Relaxed structures: InGa2AlAs4

In InGa2AlAs4, one Ga atom in 10 was replaced by Ge or Pb. All runs used one cell of 40 atoms, in which the atoms and the lattice relaxed.

InGa2AlAs4 (I-42m), relaxed in PBEsol (GPAW):
{"group": "I-42m", "cell": {"a": 5.779, "c": 11.573}, "sites": [["Al", "2a", 0, 0, 0], ["As", "8i", 0.2382, 0.2382, 0.8708], ["Ga", "4d", 0, 0.5, 0.25], ["In", "2b", 0, 0, 0.5]]}

Ge substituting for Ga in InGa2AlAs4 (I-42m), 1 in 10, relaxed in r2SCAN (our DFT code):
{"group": "I-4", "cell": {"a": 12.962, "c": 11.573}, "sites": [["Al", "2b", 0, 0, 0.5], ["Al", "8g", 0.1009, 0.7004, 0.0008], ["As", "8g", 0.0434, 0.3444, 0.8719], ["As", "8g", 0.0482, 0.8579, 0.6296], ["As", "8g", 0.0516, 0.8424, 0.1297], ["As", "8g", 0.0576, 0.3528, 0.3701], ["As", "8g", 0.2426, 0.7471, 0.87], ["Ga", "2c", 0, 0.5, 0.25], ["Ga", "8g", 0.1, 0.198, 0.7489], ["Ga", "8g", 0.1004, 0.2005, 0.2498], ["Ge", "2d", 0, 0.5, 0.75], ["In", "2a", 0, 0, 0], ["In", "8g", 0.0996, 0.7009, 0.4992]]}

Ge substituting for Ga in InGa2AlAs4 (I-42m), 1 in 10, relaxed in PBEsol (GPAW):
{"group": "I-4", "cell": {"a": 12.966, "c": 11.586}, "sites": [["Al", "2b", 0, 0, 0.5], ["Al", "8g", 0.1011, 0.7, 0.0006], ["As", "8g", 0.0436, 0.3456, 0.8717], ["As", "8g", 0.0483, 0.8575, 0.6293], ["As", "8g", 0.0519, 0.8428, 0.1286], ["As", "8g", 0.057, 0.3526, 0.3706], ["As", "8g", 0.2431, 0.7479, 0.8708], ["Ga", "2c", 0, 0.5, 0.25], ["Ga", "8g", 0.0999, 0.2004, 0.2497], ["Ga", "8g", 0.1003, 0.1984, 0.7486], ["Ge", "2d", 0, 0.5, 0.75], ["In", "2a", 0, 0, 0], ["In", "8g", 0.0993, 0.701, 0.4996]]}

Pb substituting for Ga in InGa2AlAs4 (I-42m), 1 in 10, relaxed in r2SCAN (our DFT code):
{"group": "I-4", "cell": {"a": 13.024, "c": 11.63}, "sites": [["Al", "2b", 0, 0, 0.5], ["Al", "8g", 0.1015, 0.7033, 0.0042], ["As", "8g", 0.0476, 0.3309, 0.8837], ["As", "8g", 0.0492, 0.8435, 0.1325], ["As", "8g", 0.0493, 0.8574, 0.6282], ["As", "8g", 0.058, 0.3532, 0.3701], ["As", "8g", 0.2412, 0.744, 0.8676], ["Ga", "2c", 0, 0.5, 0.25], ["Ga", "8g", 0.0983, 0.1948, 0.7492], ["Ga", "8g", 0.1025, 0.2013, 0.2507], ["In", "2a", 0, 0, 0], ["In", "8g", 0.1013, 0.7031, 0.4948], ["Pb", "2d", 0, 0.5, 0.75]]}

Pb substituting for Ga in InGa2AlAs4 (I-42m), 1 in 10, relaxed in PBEsol (GPAW):
{"group": "I-4", "cell": {"a": 13.025, "c": 11.64}, "sites": [["Al", "2b", 0, 0, 0.5], ["Al", "8g", 0.1019, 0.7029, 0.0041], ["As", "8g", 0.0476, 0.3328, 0.8834], ["As", "8g", 0.0493, 0.8439, 0.1313], ["As", "8g", 0.0496, 0.8571, 0.6277], ["As", "8g", 0.0572, 0.3529, 0.3706], ["As", "8g", 0.2417, 0.7444, 0.8682], ["Ga", "2c", 0, 0.5, 0.25], ["Ga", "8g", 0.0982, 0.1951, 0.749], ["Ga", "8g", 0.1022, 0.2013, 0.2505], ["In", "2a", 0, 0, 0], ["In", "8g", 0.1012, 0.7031, 0.495], ["Pb", "2d", 0, 0.5, 0.75]]}
